Relaxed structures: InGa3Al2As6

In InGa3Al2As6, one As atom in 12 (site 6 of 6) was replaced by Si, Ge or Sn. All runs used one cell of 24 atoms, in which the atoms and the lattice relaxed.

InGa3Al2As6 (P1), relaxed in r2SCAN:
24
Lattice="-2.3459 -4.0604 6.6426 -2.3463 4.0602 6.6424 -8.2031 2.0307 -6.6323" pbc="T T T"
As -9.007 2.031 -1.926
Ga -6.674 2.03 -1.092
As -2.291 0 -0.702
Al -10.523 -2.029 0.038
Al -10.523 2.031 0.038
As -6.249 0 0.289
Ga -3.902 0 1.107
As -10.139 0.001 1.382
As -10.139 4.061 1.382
Al -7.837 0 2.204
Al -7.838 4.061 2.204
As -3.442 2.03 2.416
Ga -11.688 0.001 3.318
Ga -11.688 4.061 3.318
As -7.554 -2.03 3.565
As -7.554 2.03 3.565
In -5.091 -2.03 4.423
In -5.091 2.03 4.422
As -11.353 2.031 4.717
Ga -9.02 2.03 5.551
As -4.638 0 5.941
As -8.595 0 6.931
Ga -6.248 0 7.749
As -5.788 2.03 9.059

InGa3Al2As6 (P1), relaxed in PBEsol:
24
Lattice="-2.3437 -4.0549 6.6329 -2.3441 4.0547 6.6327 -8.1844 2.028 -6.6188" pbc="T T T"
As -8.988 2.028 -1.922
Ga -6.661 2.028 -1.086
As -2.29 -0.001 -0.702
Al -10.5 -2.026 0.041
Al -10.5 2.029 0.041
As -6.236 0 0.289
Ga -3.897 0 1.107
As -10.121 0.002 1.386
As -10.121 4.056 1.386
Al -7.819 0 2.203
Al -7.819 4.055 2.203
As -3.437 2.027 2.413
Ga -11.666 0.001 3.317
Ga -11.666 4.056 3.317
As -7.54 -2.027 3.566
As -7.54 2.028 3.566
In -5.082 -2.028 4.416
In -5.082 2.027 4.416
As -11.332 2.028 4.711
Ga -9.005 2.028 5.547
As -4.634 -0.001 5.931
As -8.58 0 6.921
Ga -6.241 0 7.74
As -5.781 2.027 9.046

Si substituting for As (site 6 of 6) in InGa3Al2As6 (P1), 1 in 12, relaxed in r2SCAN:
24
Lattice="-2.3458 -4.0675 6.6498 -2.349 4.0301 6.6257 -8.2454 2.0473 -6.6467" pbc="T T T"
As -9.053 2.055 -1.943
Ga -6.715 2.02 -1.108
As -2.28 0.004 -0.69
Al -10.55 -2.007 0.048
Al -10.568 1.999 0.027
As -6.262 0.002 0.286
Ga -3.923 -0.002 1.102
Si -10.165 0.016 1.373
As -10.184 4.052 1.361
Al -7.891 -0.026 2.175
Al -7.878 4.042 2.183
As -3.442 2.026 2.421
Ga -11.683 -0.017 3.233
Ga -11.723 4.044 3.304
As -7.594 2.015 3.547
As -7.565 -2.035 3.575
In -5.11 -2.04 4.427
In -5.143 2.018 4.388
As -11.397 2.005 4.692
Ga -9.062 2.012 5.53
As -4.65 0.013 5.937
As -8.629 -0.015 6.919
Ga -6.282 -0.026 7.741
As -5.79 2.005 9.052

Si substituting for As (site 6 of 6) in InGa3Al2As6 (P1), 1 in 12, relaxed in PBEsol:
24
Lattice="-2.343 -4.061 6.6396 -2.3446 4.019 6.6133 -8.2286 2.0431 -6.6347" pbc="T T T"
As -9.036 2.052 -1.942
Ga -6.704 2.014 -1.105
As -2.274 0.002 -0.689
Al -10.545 1.99 0.027
Al -10.526 -2.001 0.051
As -6.25 0.001 0.285
Ga -3.918 -0.003 1.101
Si -10.147 0.014 1.374
As -10.166 4.041 1.359
Al -7.875 -0.031 2.171
Al -7.86 4.03 2.179
As -3.432 2.021 2.418
Ga -11.659 -0.02 3.229
Ga -11.7 4.031 3.3
As -7.582 2.006 3.543
As -7.549 -2.032 3.575
In -5.099 -2.038 4.421
In -5.137 2.013 4.376
As -11.376 1.994 4.681
Ga -9.049 2.004 5.522
As -4.643 0.014 5.926
As -8.613 -0.019 6.906
Ga -6.274 -0.03 7.729
As -5.779 1.997 9.037

Ge substituting for As (site 6 of 6) in InGa3Al2As6 (P1), 1 in 12, relaxed in r2SCAN:
24
Lattice="-2.348 -4.0729 6.6579 -2.3532 4.0325 6.6314 -8.2523 2.0531 -6.6525" pbc="T T T"
As -9.061 2.058 -1.944
Ga -6.719 2.024 -1.107
As -2.283 0.005 -0.691
Al -10.564 -2.023 0.041
Al -10.588 2.018 0.014
As -6.262 0.002 0.287
Ga -3.922 -0.002 1.104
Ge -10.164 0.025 1.368
As -10.194 4.057 1.366
Al -7.877 -0.031 2.187
Al -7.885 4.045 2.185
As -3.453 2.03 2.423
Ga -11.71 -0.016 3.25
Ga -11.74 4.05 3.307
As -7.568 -2.042 3.584
As -7.605 2.018 3.551
In -5.11 -2.043 4.435
In -5.153 2.023 4.392
As -11.406 2.011 4.698
Ga -9.07 2.012 5.539
As -4.663 0.016 5.939
As -8.637 -0.016 6.928
Ga -6.286 -0.025 7.75
As -5.8 2.006 9.062

Ge substituting for As (site 6 of 6) in InGa3Al2As6 (P1), 1 in 12, relaxed in PBEsol:
24
Lattice="-2.3452 -4.0669 6.6491 -2.3496 4.0206 6.6192 -8.2349 2.0506 -6.6408" pbc="T T T"
As -9.043 2.057 -1.944
Ga -6.709 2.018 -1.102
As -2.278 0.004 -0.69
Al -10.539 -2.017 0.044
Al -10.566 2.012 0.013
As -6.249 0.002 0.286
Ga -3.916 -0.002 1.103
Ge -10.145 0.025 1.369
As -10.177 4.047 1.366
Al -7.858 -0.037 2.184
Al -7.867 4.033 2.181
As -3.446 2.025 2.421
Ga -11.687 -0.019 3.247
Ga -11.718 4.038 3.304
As -7.594 2.009 3.549
As -7.552 -2.04 3.588
In -5.098 -2.041 4.431
In -5.148 2.019 4.38
As -11.386 2.001 4.688
Ga -9.057 2.004 5.533
As -4.658 0.019 5.928
As -8.621 -0.02 6.917
Ga -6.278 -0.03 7.739
As -5.79 1.998 9.048

Sn substituting for As (site 6 of 6) in InGa3Al2As6 (P1), 1 in 12, relaxed in r2SCAN:
24
Lattice="-2.3581 -4.0888 6.6785 -2.3797 4.0738 6.6616 -8.3342 2.0761 -6.6805" pbc="T T T"
Ga -9.499 0.039 -3.341
As -9.139 2.085 -1.951
Ga -6.771 2.058 -1.104
As -2.304 -0.009 -0.703
As -6.268 0.011 0.271
Ga -3.928 0.01 1.106
Sn -10.229 0.043 1.361
As -10.288 4.105 1.395
Al -7.799 -0.033 2.23
Al -7.956 4.093 2.192
As -3.536 2.056 2.445
Ga -1.226 2.035 3.328
As -7.593 -2.066 3.618
As -7.696 2.057 3.561
In -5.256 2.078 4.404
In -5.122 -2.048 4.47
As -11.501 2.061 4.713
Ga -9.15 2.045 5.566
As -4.744 0.057 5.934
Al -2.411 0.091 6.62
Al -2.369 3.951 6.62
As -8.706 0.01 6.957
Ga -6.334 0.005 7.784
As -5.857 2.044 9.101

Sn substituting for As (site 6 of 6) in InGa3Al2As6 (P1), 1 in 12, relaxed in PBEsol:
24
Lattice="-2.3564 -4.0848 6.6714 -2.3777 4.0612 6.6493 -8.3118 2.0759 -6.6664" pbc="T T T"
Ga -9.477 0.042 -3.327
As -9.117 2.086 -1.946
Ga -6.759 2.053 -1.098
As -2.297 -0.008 -0.701
Al -10.671 6.014 -0.057
As -6.253 0.01 0.271
Ga -3.919 0.011 1.107
Sn -10.211 0.046 1.361
As -10.267 4.097 1.402
Al -7.781 -0.046 2.228
Al -7.935 4.08 2.188
As -3.528 2.051 2.445
Ga -1.219 2.027 3.321
As -7.576 -2.068 3.625
As -7.69 2.044 3.555
In -5.255 2.075 4.392
In -5.108 -2.046 4.469
As -11.476 2.053 4.706
Ga -9.135 2.036 5.562
As -4.741 0.062 5.923
Al -2.408 0.088 6.607
As -8.687 0.005 6.949
Ga -6.324 -0.002 7.776
As -5.85 2.036 9.088
